EuFe6Sn6 (Cmcm)

The starting structure is that of DyFe6Sn6 (Cmcm), with Dy replaced by Eu.

VASP relaxed the atoms and the lattice in PBE+U, with PBE PAW potentials (Fe_pv, Sn_d, Eu), a 520 eV cutoff, Gaussian smearing of 0.1 eV, U = 6 eV on Eu f and 3×3×5 k-points along the computed cell's own vectors. The spins are collinear and spin–orbit coupling is left out, so no moment has an orbital part. An atom's moment is the part within a sphere round it, so the atoms' moments needn't add up to the cell's. In a test, such moments on V to Ni lay typically 0.2 to 0.4 μB from measured ordered moments. In a test, a search of spin orders like the one below ended with antiparallel spins for three in four known antiferromagnets, and with parallel ones for seven in eight ferromagnets.

Computing times, on virtual CPUs of a shared Intel Xeon server
Method | k-points | Work | Runs | Total CPU time
PBE+U (VASP) | 3×3×5 | 1 cell of 26 atoms, relaxed | 4 | 41 h
A total includes any relaxation, mostly from another method's geometry, and further runs for band edges, spin states, other properties or references, whose cells and meshes can differ.

The PBE+U formation energy is against the pure elements, each relaxed by the same method, and has no fitted corrections. In a test on known compounds, such values lay typically 0.05 eV per atom from measured enthalpies, and over 0.18 in one case of ten. It doesn't show whether the crystal is stable against other compounds.

Net spin moment of the 26-atom cell: PBE+U gives 12.09 μB
Formation energy: PBE+U gives −0.062 eV/atom
Volume: PBE+U gives 17.85 Å³ per atom

In PBE+U the state given has antiparallel spins that don't cancel, and no gap or one of under 0.1 eV. Its spins started with sizes of 3 μB on Fe and 7 μB on Eu. The crystal was first relaxed from a start with the spin of Eu opposed to those of the 3d metals, and two other patterns of signs were then tried at that geometry. The first state is the one given. The nearest other had parallel spins, with a net moment of 40.20 μB for this cell, and lay 13 meV per atom of Eu or Fe above it. An order that wasn't tried may lie lower. The relaxation kept the symmetry of the atoms and their starting spins. Any distortions of under 0.02 Å were then averaged out.

The crystal is orthorhombic, Cmcm (No. 63), with a = 9.058 Å, b = 18.850 Å, c = 5.436 Å. These and the sites are of the conventional cell, and the computed one has 26 atoms.

Element | Site | Position | Spin moment in PBE+U (μB)
Fe | 8d | 1/4, 1/4, 0 | 2.34
Fe | 8e | 0.2478, 0, 0 | 2.33
Fe | 8g | 0.2483, 0.1250, 1/4 | 2.35
Sn | 8g | 0.1614, 0.3756, 1/4 | −0.10
Sn | 4c | 0, 0.0420, 1/4 | −0.09
Sn | 4c | 0, 0.5406, 1/4 | −0.07
Sn | 4c | 0, 0.2121, 1/4 | −0.08
Sn | 4c | 0, 0.7043, 1/4 | −0.07
Eu | 4c | 0, 0.1273, 3/4 | −6.75